Hexagonal WMo3Se2Te6 from first principles

The starting structure is that of MoTe2 (P6_3/mmc), with 1/4 of the Mo replaced by W and 1/4 of the Te replaced by Se in one ordered arrangement.

How was it computed?
The geometry is from rev-vdW-DF2 (VASP, 450 eV cutoff) under symmetry constraints. Single-point runs followed with the hybrid PBE0@PBE (GPAW).

Computing times, on virtual CPUs of a shared server
Method | k-points | One run
rev-vdW-DF2 (VASP) | 9×9×1 | not given
PBE0@PBE (GPAW) | 5×5×1 | 2.8 min on 4 CPUs
One run is the wall time to compute the 12-atom cell from scratch, at fixed geometry with those k-points, plus any analysis of its bands, orbitals and charges, which differs between methods.

Spin-orbit coupling is left out of the properties listed below, though the crystal holds Te and W. In rev-vdW-DF2, the conduction edge lies off the points of symmetry and was only roughly located, which at times puts the electron mass 10% or more off.

What does the calculation predict?
Property | Method and value
Band gap (eV) | rev-vdW-DF2 gives 0.42, PBE0@PBE gives 1.45
Formation energy (eV/atom) | rev-vdW-DF2 gives −0.292
Volume per atom (Å³) | rev-vdW-DF2 gives 24.10
Bulk modulus (GPa) | rev-vdW-DF2 gives 42
Harmonic-mean electron mass (m_e) | rev-vdW-DF2 gives 0.564
Harmonic-mean hole mass (m_e) | rev-vdW-DF2 gives 1.47
Shear modulus (GPa) | rev-vdW-DF2 gives 32

In rev-vdW-DF2 the gap is indirect; the valence edge is mainly Mo d; the conduction edge is mainly Mo d and W d. GLLB-SC in the program GPAW has no result, as it didn't converge within the allowed steps. mBJ in the program VASP has no result, as it failed a test of convergence.

What is known of its stability?
At 0 K, rev-vdW-DF2 finds no imaginary vibration at the zone centre.

Where are the atoms?
{"space_group": "P-6m2 (No. 187)", "abc_angstrom": [3.476, 3.476, 27.631], "angles": [90, 90, 120], "sites": [["Se", "2g", 0, 0, 0.316], ["Mo", "1b", 0, 0, 0.5], ["Mo", "2i", 0.6667, 0.3333, 0.2578], ["Te", "2i", 0.6667, 0.3333, 0.4335], ["Te", "2g", 0, 0, 0.1909], ["Te", "2i", 0.6667, 0.3333, 0.0668], ["W", "1a", 0, 0, 0]]}